Monoclinic BaCuFeF6 from first principles

This crystal was derived from BaCuCoF6 (C2) by replacing Co by Fe.

How was it computed?
Quantum ESPRESSO relaxed the cell in PBEsol, with GBRV 1.5 ultrasoft PBEsol pseudopotentials, cutoffs of 45 Ry for the orbitals and 360 Ry for the density, and Gaussian smearing of 0.02 eV. That geometry also served for the hybrid HSE06 (VASP). A copy was also relaxed with the machine-learned potential PET-OMat-S.

Computing times, on virtual CPUs of a shared Intel Xeon server
Method | k-points | One run
PBEsol (Quantum ESPRESSO) | 5×5×4 | 2.6 min on 8 CPUs
r2SCAN (VASP) | 5×5×4 | not given
r2SCANh (VASP) | 3×3×3 | not given
HSE06 (VASP) | 3×3×3 | not given
PET-OMat-S | n/a | under 1 s on 1 CPU
PBEsol+DMFT (w2dynamics) | 8×8×6 | not given
One run is the wall time to compute the 9-atom cell from scratch, at fixed geometry with those k-points, plus any analysis of its bands, orbitals and charges, which differs between methods. DMFT's k-points and times are for primitive cells, which can have fewer atoms, and one run covers its bands and all the iterations of its loop.

The spins were started parallel, and another order may lie lower. A review of the runs doubts the band gap from HSE06 (VASP) and r2SCANh (VASP), as the run may have ended in a false, metastable or unconverged electronic or spin state.

Where are the atoms?
The crystal is monoclinic (C2). Its primitive cell in POSCAR format:
BaCuFeF6
1.0
2.797 -4.6124 0.018
2.797 4.6124 0.018
-0.2458 0 5.4725
F Fe Cu Ba
6 1 1 1
Direct
0.6155 0.6329 0.706
0.3671 0.3845 0.294
0.9486 0.3666 0.7301
0.6334 0.0514 0.2699
0.3652 0.0313 0.6816
0.9687 0.6348 0.3184
0.6574 0.3426 0.5
0.32 0.68 0.5
0.9992 0.0008 0

What does the calculation predict?
Property | Method and value
Band gap (eV) | PBEsol gives 0.12, HSE06 gives 0.23
Formation energy (eV/atom) | PBEsol gives −2.467
Spin moment per atom (μB) | PBEsol gives 0.56, HSE06 gives 0.56
Volume per atom (Å³) | PBEsol gives 15.69, PET-OMat-S gives 16.42
Bulk modulus (GPa) | PET-OMat-S gives 52

The PBEsol gap is so narrow that the bands may be crossed or inverted. The hybrid r2SCANh in the program VASP disagrees on the band gap, giving 0.50 eV. TASK in the program GPAW has no result, as it didn't converge within the allowed steps. Dynamical mean-field theory (PBEsol+DMFT in w2dynamics; U = 9.4 eV and J = 0.98 eV on Cu d; U = 7.2 eV and J = 0.82 eV on Fe d; a static U of 12 eV on F p) describes the paramagnet at 600 K. Such results depend on U and J, and a gap is typically 0.6 eV off. The paramagnet is an insulator, whose states are 95% Fe and Cu d just below the gap and 96% just above. It has a gap of about 5.4 eV and unscreened d moments of up to 3.9 μB.

What is known of its stability?
At 0 K, PET-OMat-S finds a vibration that is very soft or unstable.